Relaxed structures: Ag2NiSn

In Ag2NiSn, every Ni atom was replaced by Co, Cu or Pd. Each began in the structure of Ag2NiSn, and the atoms and the lattice relaxed within its symmetry.

Ag2NiSn (Pm), relaxed in PBE (VASP):
{"group": "Pm", "cell": {"a": 5.586, "b": 4.483, "c": 5.633, "beta": 97.12}, "sites": [["Ag", "1a", 0.0859, 0, 0.6977], ["Ag", "1a", 0.1835, 0, 0.2199], ["Ag", "1b", 0.3009, 0.5, 0.9638], ["Ag", "1b", 0.8954, 0.5, 0.3301], ["Ni", "1a", 0.6419, 0, 0.4789], ["Ni", "1b", 0.8, 0.5, 0.8101], ["Sn", "1a", 0.6751, 0, 0.0009], ["Sn", "1b", 0.4173, 0.5, 0.4986]]}

Ag2NiSn (Pm), relaxed in r2SCAN (VASP):
{"group": "Pm", "cell": {"a": 5.572, "b": 4.424, "c": 5.576, "beta": 97.74}, "sites": [["Ag", "1a", 0.2193, 0, 0.1835], ["Ag", "1a", 0.6962, 0, 0.0796], ["Ag", "1b", 0.3359, 0.5, 0.8994], ["Ag", "1b", 0.9612, 0.5, 0.2996], ["Ni", "1a", 0.4728, 0, 0.6404], ["Ni", "1b", 0.8132, 0.5, 0.7993], ["Sn", "1a", 0.0022, 0, 0.6777], ["Sn", "1b", 0.4993, 0.5, 0.4205]]}

Ag2CoSn (Pm), spin-polarized, relaxed in PBE (VASP):
{"group": "Pm", "cell": {"a": 5.189, "b": 4.524, "c": 5.931, "beta": 92.33}, "sites": [["Ag", "1a", 0.1473, 0, 0.7376], ["Ag", "1a", 0.1708, 0, 0.258], ["Ag", "1b", 0.3148, 0.5, 0.001], ["Ag", "1b", 0.8315, 0.5, 0.2566], ["Co", "1a", 0.6682, 0, 0.5292], ["Co", "1b", 0.8199, 0.5, 0.7242], ["Sn", "1a", 0.6852, 0, 0.9778], ["Sn", "1b", 0.3623, 0.5, 0.5156]]}

Ag2CuSn (Pm), relaxed in PBE (VASP):
{"group": "Pm", "cell": {"a": 5.125, "b": 4.675, "c": 5.982, "beta": 91.38}, "sites": [["Ag", "1a", 0.1439, 0, 0.7396], ["Ag", "1a", 0.1699, 0, 0.2573], ["Ag", "1b", 0.3132, 0.5, 0.9985], ["Ag", "1b", 0.8326, 0.5, 0.2604], ["Cu", "1a", 0.6746, 0, 0.5062], ["Cu", "1b", 0.8358, 0.5, 0.7391], ["Sn", "1a", 0.6739, 0, 0.9869], ["Sn", "1b", 0.356, 0.5, 0.512]]}

Ag2PdSn (Pm), relaxed in PBE (VASP):
{"group": "Pm", "cell": {"a": 5.231, "b": 4.766, "c": 5.868, "beta": 90.88}, "sites": [["Ag", "1a", 0.1497, 0, 0.735], ["Ag", "1a", 0.1589, 0, 0.2447], ["Ag", "1b", 0.3267, 0.5, 0.0048], ["Ag", "1b", 0.8514, 0.5, 0.2647], ["Pd", "1a", 0.6492, 0, 0.4881], ["Pd", "1b", 0.8276, 0.5, 0.7653], ["Sn", "1a", 0.6746, 0, 0.9834], ["Sn", "1b", 0.3619, 0.5, 0.5141]]}

Ag2PdSn (Pm), held on the lattice of Ag2NiSn, relaxed in PBE (VASP):
{"group": "Pm", "cell": {"a": 5.586, "b": 4.483, "c": 5.634, "beta": 97.13}, "sites": [["Ag", "1a", 0.12, 0, 0.6955], ["Ag", "1a", 0.1588, 0, 0.2042], ["Ag", "1b", 0.3285, 0.5, 0.986], ["Ag", "1b", 0.8837, 0.5, 0.3183], ["Pd", "1a", 0.6375, 0, 0.4844], ["Pd", "1b", 0.8236, 0.5, 0.8095], ["Sn", "1a", 0.6627, 0, 0.9979], ["Sn", "1b", 0.3852, 0.5, 0.5042]]}
